Relaxed structures: ZrMoS4

In ZrMoS4, every Mo atom was replaced by V, W or Re. Each began in the structure of ZrMoS4, and the atoms and the lattice relaxed within its symmetry.

ZrVS4 (P-6m2), held on the lattice of ZrMoS4, spin-polarized, relaxed in PBE+D3(BJ) (GPAW):
{"group": "P-6m2", "cell": {"a": 3.335, "c": 12.0}, "sites": [["S", "2h", "1/3", "2/3", 0.1359], ["S", "2i", "2/3", "1/3", 0.3797], ["V", "1d", "1/3", "2/3", 0.5], ["Zr", "1e", "2/3", "1/3", 0]]}
